Crystal record: Ag3InCu2Sn2 (Amm2)

This crystal was modelled from Ag3AuCu2Sn2 (Amm2; itself made from Cu3Sn by substitution) by replacing Au by In.

How was it computed?
The geometry is from PBEsol (420 eV cutoff) under symmetry constraints. Values from the hybrid HSE06, r2SCAN and the hybrid HISS follow a separate relaxation.

Computing times, on virtual CPUs of a shared AMD EPYC server
Method | k-points | One run
PBEsol | 8×7×7 | 93 s on 1 CPU
r2SCAN | 8×7×7 | 2.2 min on 1 CPU
HSE06 | 7×6×6 | 76 s on 8 CPUs
HISS | 7×6×6 | 72 s on 8 CPUs
One run is the wall time to compute the 8-atom cell from scratch, at fixed geometry with those k-points, plus any analysis of its bands, orbitals and charges, which differs between methods.

A machine-learned potential finds that this structure, once disturbed, distorts and gains at least 26 meV per atom. PBEsol: This metal's shear constants change too much with the k-mesh or smearing to give. HSE06 tends to make a metal's bands too wide and its moments too large, so a GGA is often nearer to measurement. HISS tends to make a metal's bands too wide and its moments too large, so a GGA is often nearer to measurement. HISS is a doubly range-separated hybrid on PBE, with exact exchange only at middle range. The density of states is a broadened average over interpolated bands, and can be 20% or more from the value at the Fermi level itself.

Where are the atoms?
{"space_group": "Amm2 (No. 38)", "abc_angstrom": [4.599, 6.327, 9.905], "angles": [90, 90, 90], "sites": [["Cu", "4e", 0.5, 0.2084, 0.0829], ["Ag", "4d", 0, 0.2701, 0.4211], ["Ag", "2a", 0, 0, 0.1693], ["Sn", "2b", 0.5, 0, 0.3447], ["Sn", "2a", 0, 0, 0.6429], ["In", "2b", 0.5, 0, 0.8351]]}

What does the calculation predict?
Formation energy (eV/atom): PBEsol gives 0.072, HSE06 gives 0.058, r2SCAN gives 0.137
Volume per atom (Å³): PBEsol gives 18.01, HSE06 gives 18.83, r2SCAN gives 18.57, HISS gives 18.60
Density of states at E_F (states/eV per atom): PBEsol gives 0.25, HSE06 gives 0.23, r2SCAN gives 0.23, HISS gives 0.21
Highest phonon at Γ (cm⁻¹): PBEsol gives 170

It has no band gap in PBEsol. It has none in HSE06 or HISS either. The machine-learned potential SevenNet-0 has no result, as it relaxes the crystal to another structure.

What is known of its stability?
In PBEsol it is unstable against its elements.